Relaxed structures: InGaN2

A uniaxial stress strained InGaN2 along [001]. Positive strain is tensile. Indices refer to the conventional cell of the ordered crystal (P-4m2). The atoms and the rest of the lattice relaxed, so that the only stress is the imposed one.

InGaN2 (P-4m2), +1.5% uniaxial strain along [001], relaxed in PBEsol (VASP):
{"group": "P-4m2", "cell": {"a": 3.318, "c": 4.855}, "sites": [["Ga", "1c", 0.5, 0.5, 0.5], ["In", "1a", 0, 0, 0], ["N", "2g", 0, 0.5, 0.2797]]}

InGaN2 (P-4m2), +1.5% uniaxial strain along [001], relaxed in LDA (SIESTA):
{"group": "P-4m2", "cell": {"a": 3.301, "c": 4.831}, "sites": [["Ga", "1c", 0.5, 0.5, 0.5], ["In", "1a", 0, 0, 0], ["N", "2g", 0, 0.5, 0.2792]]}

InGaN2 (P-4m2), +3% uniaxial strain along [001], relaxed in PBEsol (VASP):
{"group": "P-4m2", "cell": {"a": 3.3, "c": 4.927}, "sites": [["Ga", "1c", 0.5, 0.5, 0.5], ["In", "1a", 0, 0, 0], ["N", "2g", 0, 0.5, 0.2793]]}

InGaN2 (P-4m2), +3% uniaxial strain along [001], relaxed in LDA (SIESTA):
{"group": "P-4m2", "cell": {"a": 3.283, "c": 4.903}, "sites": [["Ga", "1c", 0.5, 0.5, 0.5], ["In", "1a", 0, 0, 0], ["N", "2g", 0, 0.5, 0.2788]]}

InGaN2 (P-4m2), +4.5% uniaxial strain along [001], relaxed in PBEsol (VASP):
{"group": "P-4m2", "cell": {"a": 3.283, "c": 4.999}, "sites": [["Ga", "1c", 0.5, 0.5, 0.5], ["In", "1a", 0, 0, 0], ["N", "2g", 0, 0.5, 0.2789]]}

InGaN2 (P-4m2), +4.5% uniaxial strain along [001], relaxed in LDA (Quantum ESPRESSO):
{"group": "P-4m2", "cell": {"a": 3.249, "c": 4.949}, "sites": [["Ga", "1c", 0.5, 0.5, 0.5], ["In", "1a", 0, 0, 0], ["N", "2g", 0, 0.5, 0.2782]]}

InGaN2 (P-4m2), +4.5% uniaxial strain along [001], relaxed in r2SCAN (VASP):
{"group": "P-4m2", "cell": {"a": 3.291, "c": 5.013}, "sites": [["Ga", "1c", 0.5, 0.5, 0.5], ["In", "1a", 0, 0, 0], ["N", "2g", 0, 0.5, 0.2787]]}

InGaN2 (P-4m2), +4.5% uniaxial strain along [001], other dimensions held, relaxed in PBEsol (VASP):
{"group": "P-4m2", "cell": {"a": 3.337, "c": 4.999}, "sites": [["Ga", "1c", 0.5, 0.5, 0.5], ["In", "1a", 0, 0, 0], ["N", "2g", 0, 0.5, 0.2787]]}

InGaN2 (P-4m2), +4.5% uniaxial strain along [001], other dimensions held, relaxed in LDA (SIESTA):
{"group": "P-4m2", "cell": {"a": 3.32, "c": 4.974}, "sites": [["Ga", "1c", 0.5, 0.5, 0.5], ["In", "1a", 0, 0, 0], ["N", "2g", 0, 0.5, 0.2783]]}
